Orthorhombic Y3SnGe3 from first principles

Y3SnGe3 was modelled from Y3Ge4 (Cmcm) by replacing 25% of the Ge by Sn in an ordered pattern.

Structure relaxed by r2SCAN in the program VASP. Relaxed separately: PBEsol (GPAW), the machine-learned potential PET-MAD-S 1.6 and SG4 (VASP).

Computing times, on virtual CPUs of a shared Intel Xeon server
Method | k-points | One run
r2SCAN (VASP) | 9×9×2 | not given
PBEsol (GPAW) | 9×9×2 | 4.4 min on 8 CPUs
SG4 (VASP) | 9×9×2 | not given
PET-MAD-S 1.6 | n/a | under 1 s on 1 CPU
One run is the wall time to compute the 14-atom cell from scratch, at fixed geometry with those k-points, plus any analysis of its bands, orbitals and charges, which differs between methods.

SG4 is a GGA for solids, built on the semiclassical atom's expansion to fourth order. The density of states is a broadened average over interpolated bands, and can be 20% or more from the value at the Fermi level itself.

data_Y3SnGe3
_symmetry_space_group_name_H-M 'Cmcm'
_symmetry_Int_Tables_number 63
_cell_length_a 4.182
_cell_length_b 10.828
_cell_length_c 14.305
_cell_angle_alpha 90
_cell_angle_beta 90
_cell_angle_gamma 90
loop_
_atom_site_label
_atom_site_fract_x
_atom_site_fract_y
_atom_site_fract_z
Sn1 0 0 0
Ge1 0 0.2254 0.25
Ge2 0 0.3794 0.1113
Y1 0 0.0436 0.75
Y2 0 0.6771 0.1005

Property | Method and value
Formation energy (eV/atom) | r2SCAN gives −0.884, PBEsol gives −0.883, PET-MAD-S 1.6 gives −0.869, SG4 gives −0.923
Volume per atom (Å³) | r2SCAN gives 23.13, PBEsol gives 22.39, PET-MAD-S 1.6 gives 23.28, SG4 gives 22.36
Bulk modulus (GPa) | PET-MAD-S 1.6 gives 66
Density of states within 0.4 eV of E_F (states/eV per atom) | r2SCAN gives 0.31, PBEsol gives 0.35, SG4 gives 0.35

It has no band gap in r2SCAN.

At 0 K, PET-MAD-S 1.6 finds no imaginary vibration in a supercell of 56 atoms. Its r2SCAN energy of mixing from Y3Ge4 and Y3Sn4 in the Cmcm structure is −28 meV/atom.